Computed properties of MnFeNi2 (I4/mmm)

This crystal was built from MnFeCo2 (Immm; itself made from Fe by substitution) by replacing Co by Ni.

Method
VASP relaxed the cell in PBE, with PBE PAW potentials (Mn_pv, Fe, Ni), a 500 eV cutoff, Gaussian smearing of 0.1 eV. That geometry also served for r2SCAN (VASP). A copy was also relaxed with the machine-learned potential PET-OMat-S.

Computing times, on virtual CPUs of a shared server
Method | k-points | One run
PBE (VASP) | 15×15×15 | 2.3 min on 8 CPUs
r2SCAN (VASP) | 15×15×15 | 9.3 min on 8 CPUs
PET-OMat-S | n/a | under 1 s on 1 CPU
One run is the wall time to compute the 4-atom cell from scratch, at fixed geometry with those k-points, plus any analysis of its bands, orbitals and charges, which differs between methods.

The cell's proportions changed by 52% as it relaxed. The density of states is a broadened average over interpolated bands, and can be 20% or more from the value at the Fermi level itself. The formation energy's elemental references include antiferromagnetic fcc Mn. Bulk MnFeNi2 (MnFeNi2) was computed with parallel spins. At its relaxed geometry under PBE, one antiparallel start ends about 45 meV per magnetic atom higher, and no other order was tried.

Structure
The crystal is tetragonal (I4/mmm). Its primitive cell in POSCAR format:
MnFeNi2
1.0
-3.6958 0 0
0 3.6958 0
1.8479 -1.8479 -3.4536
Mn Fe Ni
1 1 2
Direct
0 0.5 0
0.5 0 0
0.25 0.25 0.5
0.75 0.75 0.5

Properties
Property | Method and value
Formation energy (eV/atom) | PBE gives −0.004, PET-OMat-S gives −0.029
Spin moment per atom (μB) | PBE gives 1.84, r2SCAN gives 2.06
Volume per atom (Å³) | PBE gives 11.79, PET-OMat-S gives 11.29
Bulk modulus (GPa) | PET-OMat-S gives 94
Density of states within 0.4 eV of E_F (states/eV per atom) | PBE gives 1.10, r2SCAN gives 0.62

It has no band gap in PBE, and the states at the Fermi level are mainly Fe d, Ni d and Mn d. The force field MEAM disagrees on the bulk modulus, giving 176 GPa.

Stability
At 0 K, PET-OMat-S finds no imaginary vibration in a supercell of 32 atoms.